Tetragonal Pt2Pd2SiGe from first principles

Pt2Pd2SiGe was derived from PtPdSi (Pnma; itself a constructed crystal) by relaxing it anew from a structure of space group P4/nmm, then making a 2 + 2 superlattice of Si and Ge (001) planes (on the ordered crystal's own axes).

How was it computed?
VASP relaxed the cell in r2SCAN, with PBE PAW potentials (Si, Ge_d, Pd, Pt), a 500 eV cutoff, Gaussian smearing of 0.1 eV. A copy was also relaxed with PBEsol (VASP) and the machine-learned potential PET-OMat-S.

Computing times, on virtual CPUs of a shared Intel Xeon server
Method | k-points | One run
r2SCAN (VASP) | 9×9×3 | 4.6 min on 2 CPUs
PBEsol (VASP) | 9×9×3 | 3.7 min on 1 CPU
PET-OMat-S | n/a | under 1 s on 1 CPU
One run is the wall time to compute the 12-atom cell from scratch, at fixed geometry with those k-points, plus any analysis of its bands, orbitals and charges, which differs between methods.

The density of states is a broadened average over interpolated bands, and can be 20% or more from the value at the Fermi level itself.

What does the calculation predict?
Property | r2SCAN | PBEsol | PET-OMat-S
Formation energy (eV/atom) | −0.561 | −0.576 | −0.541
Volume per atom (Å³) | 15.50 | 15.18 | 15.79
Bulk modulus (GPa) | n/a | n/a | 166
Density of states within 0.4 eV of E_F (states/eV per atom) | 0.20 | 0.21 | n/a

It has no band gap in r2SCAN, and the states at the Fermi level are mainly Pd d and Pt d.

What is known of its stability?
At 0 K, PET-OMat-S finds it unstable, with imaginary vibration in a supercell of 48 atoms (down to 43i cm⁻¹).

Where are the atoms?
The crystal is tetragonal, P4/nmm (No. 129, origin choice 1), with a = 3.837 Å, c = 12.638 Å. Its sites are Ge 2c (1/2, 0, 0.3690); Si 2c (0, 1/2, 0.1234); Pd 2c (1/2, 0, 0.1809), 2c (0, 1/2, 0.3053); Pt 2a (0, 0, 0), 2b (0, 0, 1/2).